Orthorhombic MoFeB2 from first principles

MoFeB2 was built from MoNiB2 (Pnma) by replacing Ni by Fe.

How was it computed?
The geometry is from r2SCAN (VASP, 520 eV cutoff) under symmetry constraints. Values from PBEsol (VASP) and the machine-learned potential SevenNet-l3i5 follow a separate relaxation.

Computing times, on virtual CPUs of a shared Intel Xeon server
Method | k-points | One run
r2SCAN (VASP) | 6×11×4 | 4.2 min on 8 CPUs
PBEsol (VASP) | 6×11×4 | 4.7 min on 2 CPUs
SevenNet-l3i5 | n/a | 2.1 s on 1 CPU
One run is the wall time to compute the 16-atom cell from scratch, at fixed geometry with those k-points, plus any analysis of its bands, orbitals and charges, which differs between methods.

The properties listed below are for a state with no moment on Fe. The density of states is a broadened average over interpolated bands, and can be 20% or more from the value at the Fermi level itself.

What does the calculation predict?
Property | Method and value
Formation energy (eV/atom) | r2SCAN gives −0.219, PBEsol gives −0.414, SevenNet-l3i5 gives −0.402
Volume per atom (Å³) | r2SCAN gives 9.16, PBEsol gives 9.06, SevenNet-l3i5 gives 9.35
Bulk modulus (GPa) | SevenNet-l3i5 gives 181
Density of states within 0.4 eV of E_F (states/eV per atom) | r2SCAN gives 0.51, PBEsol gives 0.54

It has no band gap in r2SCAN, and the states at the Fermi level are mainly Fe d and Mo d.

What is known of its stability?
At 0 K, SevenNet-l3i5 finds no imaginary vibration in a supercell of 64 atoms.

Where are the atoms?
The crystal is orthorhombic (Pnma). Its primitive cell in extended XYZ format, in Å:
16
Lattice="5.2242 0 0 0 3.1836 0 0 0 8.8153" pbc="T T T"
B 2.745 0.796 1.417
B 2.48 2.388 7.399
B 5.092 2.388 5.824
B 0.132 0.796 2.991
B 3.581 0.796 2.982
B 1.644 2.388 5.833
B 4.256 2.388 7.39
B 0.969 0.796 1.425
Fe 3.379 0.796 8.265
Fe 1.845 2.388 0.55
Fe 4.457 2.388 3.857
Fe 0.767 0.796 4.958
Mo 3.35 0.796 5.705
Mo 1.874 2.388 3.11
Mo 4.487 2.388 1.297
Mo 0.738 0.796 7.518